Computed properties of Cu2NiO3 (P42/mmc)

The starting structure is that of CuO (C2/c), with 1/3 of the Cu replaced by Ni in one ordered arrangement.

How was it computed?
PBE: plane-wave DFT (GPAW), gave the structure
PET-MAD-S 1.6: machine-learned potential, relaxed for itself

Computing times, on virtual CPUs of a shared server
Method | k-points | One run
PBE (GPAW) | 11×11×2 | 3.1 min on 6 CPUs
MS2 (VASP) | 11×11×2 | not given
PET-MAD-S 1.6 | n/a | under 1 s on 1 CPU
One run is the wall time to compute the 12-atom cell from scratch, at fixed geometry with those k-points, plus any analysis of its bands, orbitals and charges, which differs between methods.

The density of states is a broadened average over interpolated bands, and can be 20% or more from the value at the Fermi level itself. The properties listed below are for a state with no moment on Ni. The k-mesh alone can make changes of about 3% in the density of states, so its trend here is hardly resolved.

Where are the atoms?
The crystal is tetragonal (P42/mmc). Its primitive cell in fractional coordinates:
a, b, c = 2.906, 2.906, 15.458 Å; α, β, γ = 90°, 90°, 90°
O 0.5 0.5 0.0792
O 0.5 0.5 0.25
O 0.5 0.5 0.4208
O 0.5 0.5 0.5792
O 0.5 0.5 0.75
O 0.5 0.5 0.9208
Ni 0 0.5 0
Ni 0.5 0 0.5
Cu 0.5 0 0.1651
Cu 0 0.5 0.3349
Cu 0.5 0 0.8349
Cu 0 0.5 0.6651

What is known of its stability?
At 0 K, PBE in the program VASP finds no imaginary vibration at the zone centre, though local-orbital LDA in the program SIESTA finds almost no stiffness against one strain.

What does the calculation predict?
Property | PBE | PET-MAD-S 1.6
Formation energy (eV/atom) | −0.626 | n/a
Volume per atom (Å³) | 10.88 | 10.32
Bulk modulus (GPa) | n/a | 169
Density of states within 0.4 eV of E_F (states/eV per atom) | 0.63 | n/a
Shear modulus (GPa) | n/a | 35

It has no band gap in PBE, and the states at the Fermi level are mainly Cu d, Ni d and O p. In VASP, PBE gives a formation energy of −0.678 eV/atom. Local-orbital LDA in the program SIESTA disagrees on the formation energy, giving −0.949 eV/atom.